Relaxed structures: CoPdGe2

In CoPdGe2, every Pd atom was replaced by Ni or Pt. Each began in the structure of CoPdGe2, and the atoms and the lattice relaxed within its symmetry.

CoPdGe2 (P21), relaxed in LDA (SIESTA):
{"group": "P2_1", "cell": {"a": 4.746, "b": 4.722, "c": 4.829, "beta": 90.68}, "sites": [["Co", "2a", 0.3794, 0.3585, 0.631], ["Ge", "2a", 0.0995, 0.662, 0.3564], ["Ge", "2a", 0.4156, 0.8441, 0.8188], ["Pd", "2a", 0.1084, 0.1354, 0.1325]]}

CoNiGe2 (P21), relaxed in PBEsol (VASP):
{"group": "P2_1", "cell": {"a": 4.602, "b": 4.614, "c": 4.607, "beta": 90.21}, "sites": [["Co", "2a", 0.3856, 0.3592, 0.6428], ["Ge", "2a", 0.0948, 0.6598, 0.344], ["Ge", "2a", 0.4126, 0.8418, 0.8387], ["Ni", "2a", 0.106, 0.1392, 0.1386]]}

CoNiGe2 (P21), relaxed in LDA (SIESTA):
{"group": "P2_1", "cell": {"a": 4.578, "b": 4.589, "c": 4.582, "beta": 90.21}, "sites": [["Co", "2a", 0.3855, 0.3593, 0.6427], ["Ge", "2a", 0.0949, 0.6597, 0.3441], ["Ge", "2a", 0.4126, 0.842, 0.8389], ["Ni", "2a", 0.106, 0.139, 0.1384]]}

CoPtGe2 (P21), relaxed in LDA (SIESTA):
{"group": "P2_1", "cell": {"a": 4.619, "b": 4.547, "c": 5.377, "beta": 91.78}, "sites": [["Co", "2a", 0.3741, 0.1349, 0.3828], ["Ge", "2a", 0.1056, 0.8381, 0.6526], ["Ge", "2a", 0.3987, 0.6552, 0.2126], ["Pt", "2a", 0.129, 0.3719, 0.8861]]}

CoNiGe2 (P21), held on the lattice of CoPdGe2, relaxed in PBEsol (VASP):
{"group": "P2_1", "cell": {"a": 4.767, "b": 4.745, "c": 4.875, "beta": 90.32}, "sites": [["Co", "2a", 0.3686, 0.3736, 0.6203], ["Ge", "2a", 0.0911, 0.6674, 0.3387], ["Ge", "2a", 0.4128, 0.8353, 0.8277], ["Ni", "2a", 0.1242, 0.1237, 0.1178]]}

CoNiGe2 (P21), held on the lattice of CoPdGe2, relaxed in LDA (SIESTA):
{"group": "P2_1", "cell": {"a": 4.746, "b": 4.724, "c": 4.826, "beta": 90.7}, "sites": [["Co", "2a", 0.3702, 0.3727, 0.6227], ["Ge", "2a", 0.0904, 0.6662, 0.3394], ["Ge", "2a", 0.4135, 0.8369, 0.8293], ["Ni", "2a", 0.1232, 0.1242, 0.1209]]}
